Relaxed structures: Hf4MoPd3

One point defect at a time was put into Hf4MoPd3: Hf-on-Mo antisite; Hf vacancy (8-fold site); Mo-on-Hf antisite (8-fold site). The perfect cell has 32 atoms. Its lattice was held, and the atoms relaxed.

A neutral Hf-on-Mo antisite in Hf4MoPd3 (P4/mmm), 32-atom cell, relaxed in r2SCAN:
{"group": "I4/mmm", "cell": {"a": 6.603, "c": 26.601}, "sites": [["Hf", "2a", 0, 0, 0], ["Hf", "16m", 0.2422, 0.2422, 0.4383], ["Hf", "16m", 0.2448, 0.2448, 0.1875], ["Mo", "2b", 0, 0, 0.5], ["Mo", "4c", 0, 0.5, 0], ["Pd", "4d", 0, 0.5, 0.25], ["Pd", "4e", 0, 0, 0.1225], ["Pd", "4e", 0, 0, 0.2574], ["Pd", "4e", 0, 0, 0.3702], ["Pd", "8g", 0, 0.5, 0.1264]]}

A neutral Hf-on-Mo antisite in Hf4MoPd3 (P4/mmm), 32-atom cell, relaxed in PBEsol:
{"group": "I4/mmm", "cell": {"a": 6.527, "c": 26.606}, "sites": [["Hf", "2a", 0, 0, 0], ["Hf", "16m", 0.2426, 0.2426, 0.4383], ["Hf", "16m", 0.2442, 0.2442, 0.1877], ["Mo", "2b", 0, 0, 0.5], ["Mo", "4c", 0, 0.5, 0], ["Pd", "4d", 0, 0.5, 0.25], ["Pd", "4e", 0, 0, 0.1219], ["Pd", "4e", 0, 0, 0.257], ["Pd", "4e", 0, 0, 0.3706], ["Pd", "8g", 0, 0.5, 0.1254]]}

A neutral Hf vacancy (8-fold site) in Hf4MoPd3 (P4/mmm), 32-atom cell, relaxed in r2SCAN:
{"group": "I4mm", "cell": {"a": 6.603, "c": 26.601}, "sites": [["Hf", "2a", 0, 0, 0.0619], ["Hf", "2a", 0, 0, 0.2963], ["Hf", "2a", 0, 0, 0.4401], ["Hf", "2a", 0, 0, 0.5603], ["Hf", "2a", 0, 0, 0.6851], ["Hf", "2a", 0, 0, 0.8188], ["Hf", "2a", 0, 0, 0.941], ["Hf", "4b", 0, 0.5, 0.0602], ["Hf", "4b", 0, 0.5, 0.1889], ["Hf", "4b", 0, 0.5, 0.3124], ["Hf", "4b", 0, 0.5, 0.4399], ["Mo", "8c", 0.2494, 0.2494, 0.0003], ["Pd", "8c", 0.2236, 0.2236, 0.7531], ["Pd", "8c", 0.2348, 0.2348, 0.3719], ["Pd", "8c", 0.2481, 0.2481, 0.6263]]}

A neutral Hf vacancy (8-fold site) in Hf4MoPd3 (P4/mmm), 32-atom cell, relaxed in PBEsol:
{"group": "I4mm", "cell": {"a": 6.527, "c": 26.606}, "sites": [["Hf", "2a", 0, 0, 0.0611], ["Hf", "2a", 0, 0, 0.2982], ["Hf", "2a", 0, 0, 0.4409], ["Hf", "2a", 0, 0, 0.5607], ["Hf", "2a", 0, 0, 0.6841], ["Hf", "2a", 0, 0, 0.8181], ["Hf", "2a", 0, 0, 0.9403], ["Hf", "4b", 0, 0.5, 0.0604], ["Hf", "4b", 0, 0.5, 0.1885], ["Hf", "4b", 0, 0.5, 0.3123], ["Hf", "4b", 0, 0.5, 0.4399], ["Mo", "8c", 0.2495, 0.2495, 0.0005], ["Pd", "8c", 0.2261, 0.2261, 0.7521], ["Pd", "8c", 0.2354, 0.2354, 0.3729], ["Pd", "8c", 0.2472, 0.2472, 0.1263]]}

A neutral Mo-on-Hf antisite (8-fold site) in Hf4MoPd3 (P4/mmm), 32-atom cell, relaxed in r2SCAN:
{"group": "I4mm", "cell": {"a": 6.603, "c": 26.601}, "sites": [["Hf", "2a", 0, 0, 0.0628], ["Hf", "2a", 0, 0, 0.2928], ["Hf", "2a", 0, 0, 0.4395], ["Hf", "2a", 0, 0, 0.5593], ["Hf", "2a", 0, 0, 0.683], ["Hf", "2a", 0, 0, 0.8199], ["Hf", "2a", 0, 0, 0.9416], ["Hf", "4b", 0, 0.5, 0.0609], ["Hf", "4b", 0, 0.5, 0.1903], ["Hf", "4b", 0, 0.5, 0.3124], ["Hf", "4b", 0, 0.5, 0.4401], ["Mo", "2a", 0, 0, 0.1911], ["Mo", "8c", 0.2499, 0.2499, 0.0001], ["Pd", "8c", 0.2195, 0.2195, 0.7527], ["Pd", "8c", 0.2375, 0.2375, 0.3726], ["Pd", "8c", 0.2459, 0.2459, 0.1253]]}

A neutral Mo-on-Hf antisite (8-fold site) in Hf4MoPd3 (P4/mmm), 32-atom cell, relaxed in PBEsol:
{"group": "I4mm", "cell": {"a": 6.527, "c": 26.606}, "sites": [["Hf", "2a", 0, 0, 0.0612], ["Hf", "2a", 0, 0, 0.2951], ["Hf", "2a", 0, 0, 0.4403], ["Hf", "2a", 0, 0, 0.56], ["Hf", "2a", 0, 0, 0.682], ["Hf", "2a", 0, 0, 0.8199], ["Hf", "2a", 0, 0, 0.9408], ["Hf", "4b", 0, 0.5, 0.061], ["Hf", "4b", 0, 0.5, 0.1897], ["Hf", "4b", 0, 0.5, 0.3121], ["Hf", "4b", 0, 0.5, 0.4399], ["Mo", "2a", 0, 0, 0.193], ["Mo", "8c", 0.25, 0.25, 0.5002], ["Pd", "8c", 0.2212, 0.2212, 0.7519], ["Pd", "8c", 0.237, 0.237, 0.3732], ["Pd", "8c", 0.2406, 0.2406, 0.1253]]}
